Orthorhombic TmNiPb from first principles

The starting structure is Materials Project mp-1208118.

Method
VASP relaxed the atoms and the lattice in PBE, with PBE PAW potentials (Ni_pv, Tm_3, Pb_d), a 520 eV cutoff, Gaussian smearing of 0.1 eV and 4×6×4 k-points along the computed cell's own vectors. The spins are collinear and spin–orbit coupling is left out, so no moment has an orbital part. An atom's moment is the part within a sphere round it, so the atoms' moments needn't add up to the cell's.

Computing times, on virtual CPUs of a shared server
Method | k-points | Work | Runs | Total CPU time
PBE (VASP) | 4×6×4 | 1 cell of 12 atoms, relaxed | 8 | 11 h
A total includes any relaxation, mostly from another method's geometry, and further runs for band edges, spin states, other properties or references, whose cells and meshes can differ.

The 4f electrons of Tm are frozen in the core, as in Tm³⁺, so no computed moment includes theirs. By Hund's rules the free ion has 7 μB, from spin and orbit together, and a crystal's field can lower that. The PBE formation energy is against the pure elements, each relaxed by the same method, and has no fitted corrections. In a test on known compounds, such values lay typically 0.05 eV per atom from measured enthalpies, and over 0.18 in one case of ten. It doesn't show whether the crystal is stable against other compounds.

Structure
The crystal is orthorhombic, Pnma (No. 62), with a = 7.079 Å, b = 4.517 Å, c = 7.796 Å. These and the sites are of the conventional cell, and the computed one has 12 atoms.

Element | Site | Position | Spin moment in PBE, without the 4f electrons of Tm (μB)
Ni | 4c | 0.2828, 1/4, 0.4152 | 0.00
Tm | 4c | 0.0114, 1/4, 0.6995 | 0.00
Pb | 4c | 0.1875, 1/4, 0.0861 | 0.00

Results
Property | Method and value
Net spin moment of the 12-atom cell, without the 4f electrons of Tm | PBE gives 0.00 μB
Formation energy | PBE gives −0.395 eV/atom
Volume | PBE gives 20.78 Å³ per atom

In PBE the state given has no atom with a moment of 0.1 μB or more, and no gap or one of under 0.1 eV. Its spins started with sizes of 1.5 μB on Ni. The crystal was first relaxed from a start with parallel spins, and two other patterns of signs were then tried at that geometry. Both ended with much the same moments as the first. An order that wasn't tried may lie lower. The relaxation kept the symmetry of the atoms and their starting spins. Any distortions of under 0.02 Å were then averaged out.